Relaxed structures: LaLuTa2N4O2

In LaLuTa2N4O2, every La atom was replaced by Al, Sc or Y. Each began in the structure of LaLuTa2N4O2, and the atoms and the lattice relaxed within its symmetry.

LuAlTa2N4O2 (Fmm2), unstable to distortion according to a learned potential, relaxed in PBEsol (VASP):
{"group": "Fmm2", "cell": {"a": 7.538, "b": 7.678, "c": 8.34}, "sites": [["Al", "4a", 0, 0, 0.1724], ["Lu", "4a", 0, 0, 0.7496], ["N", "8b", 0.25, 0.25, 0.2568], ["N", "8d", 0.17, 0, 0.0148], ["O", "8c", 0, 0.1735, 0.5297], ["Ta", "8b", 0.25, 0.25, 0.4876]]}

LuScTa2N4O2 (Fmm2), unstable to distortion according to a learned potential, relaxed in PBEsol (VASP):
{"group": "Fmm2", "cell": {"a": 7.573, "b": 7.642, "c": 8.132}, "sites": [["Lu", "4a", 0, 0, 0.7541], ["N", "8b", 0.25, 0.25, 0.2515], ["N", "8d", 0.1616, 0, 0.0102], ["O", "8c", 0, 0.1625, 0.5066], ["Sc", "4a", 0, 0, 0.2224], ["Ta", "8b", 0.25, 0.25, 0.4934]]}

YLuTa2N4O2 (Fmm2), unstable to distortion according to a learned potential, relaxed in PBEsol (VASP):
{"group": "Fmm2", "cell": {"a": 7.641, "b": 7.711, "c": 8.148}, "sites": [["Lu", "4a", 0, 0, 0.7584], ["N", "8b", 0.25, 0.25, 0.2492], ["N", "8d", 0.1666, 0, 0.9938], ["O", "8c", 0, 0.1642, 0.5013], ["Ta", "8b", 0.25, 0.25, 0.0039], ["Y", "4a", 0, 0, 0.2453]]}

YLuTa2N4O2 (Fmm2), held on the lattice of LaLuTa2N4O2, relaxed in r2SCAN (VASP):
{"group": "Fmm2", "cell": {"a": 7.791, "b": 7.845, "c": 8.249}, "sites": [["Lu", "4a", 0, 0, 0.7626], ["N", "8b", 0.25, 0.25, 0.2477], ["N", "8d", 0.1709, 0, 0.9926], ["O", "8c", 0, 0.1691, 0.4991], ["Ta", "8b", 0.25, 0.25, 0.0068], ["Y", "4a", 0, 0, 0.2451]]}

YLuTa2N4O2 (Fmm2), held on the lattice of LaLuTa2N4O2, relaxed in PBEsol (VASP):
{"group": "Fmm2", "cell": {"a": 7.736, "b": 7.8, "c": 8.222}, "sites": [["Lu", "4a", 0, 0, 0.7612], ["N", "8b", 0.25, 0.25, 0.2486], ["N", "8d", 0.1684, 0, 0.9932], ["O", "8c", 0, 0.1668, 0.4999], ["Ta", "8b", 0.25, 0.25, 0.0054], ["Y", "4a", 0, 0, 0.2446]]}
